Orthorhombic Pd8Ag2LiZn from first principles

This crystal was derived from Pd4AgZn (Pmmm) by replacing 50% of the Zn by Li in an ordered pattern.

Structure relaxed by r2SCAN in a DFT program. Relaxed separately: the hybrid HSE06, PBEsol and the machine-learned potential PET-OMat-S.

Computing times, on virtual CPUs of a shared AMD EPYC server
Method | k-points | One run
r2SCAN | 7×7×7 | 2.4 min on 1 CPU
PBEsol | 7×7×7 | 82 s on 1 CPU
r2SCAN+SOC | 7×7×7 | 1.7 min on 4 CPUs
HSEsol | 7×7×7 | 79 s on 16 CPUs
HSE06 | 7×7×7 | 98 s on 16 CPUs
PET-OMat-S | n/a | under 1 s on 1 CPU
One run is the wall time to compute the 12-atom cell from scratch, at fixed geometry with those k-points, plus any analysis of its bands, orbitals and charges, which differs between methods.

HSE06 tends to make a metal's bands too wide and its moments too large, so a GGA is often nearer to measurement. The density of states is a broadened average over interpolated bands, and can be 20% or more from the value at the Fermi level itself.

The crystal is orthorhombic (Fmmm). Its primitive cell in extended XYZ format, in Å:
12
Lattice="-2.7849 3.8662 0 -2.7849 -3.8662 0 2.7849 0 8.3562" pbc="T T T"
Li -1.392 -1.933 4.178
Zn -1.392 1.933 4.178
Pd 0 0 2.862
Pd -2.785 0 2.862
Pd 0 0 5.495
Pd -2.785 0 5.495
Pd -1.392 -1.933 1.445
Pd -1.392 1.933 1.486
Pd -1.392 -1.933 6.911
Pd -1.392 1.933 6.87
Ag 0 0 0
Ag -2.785 0 0

Formation energy (eV/atom): r2SCAN gives −0.197, HSE06 gives −0.270, PBEsol gives −0.169, PET-OMat-S gives −0.199
Volume per atom (Å³): r2SCAN gives 14.99, HSE06 gives 15.16, PBEsol gives 14.61, PET-OMat-S gives 15.41
Bulk modulus (GPa): PBEsol gives 160, PET-OMat-S gives 130
Density of states within 0.4 eV of E_F (states/eV per atom): r2SCAN gives 0.88, HSE06 gives 0.53, PBEsol gives 0.99
Shear modulus (GPa): PBEsol gives 45, PET-OMat-S gives 36
Debye temperature from elasticity (K): PBEsol gives 279, PET-OMat-S gives 254

It has no band gap in r2SCAN, and the states at the Fermi level are mainly Pd d. It has none in HSEsol or HSE06 either.

At 0 K, r2SCAN finds no imaginary vibration at the zone centre. Its r2SCAN energy of mixing from Pd4AgZn and Pd4AgLi in the Pmmm structure is −8 meV/atom.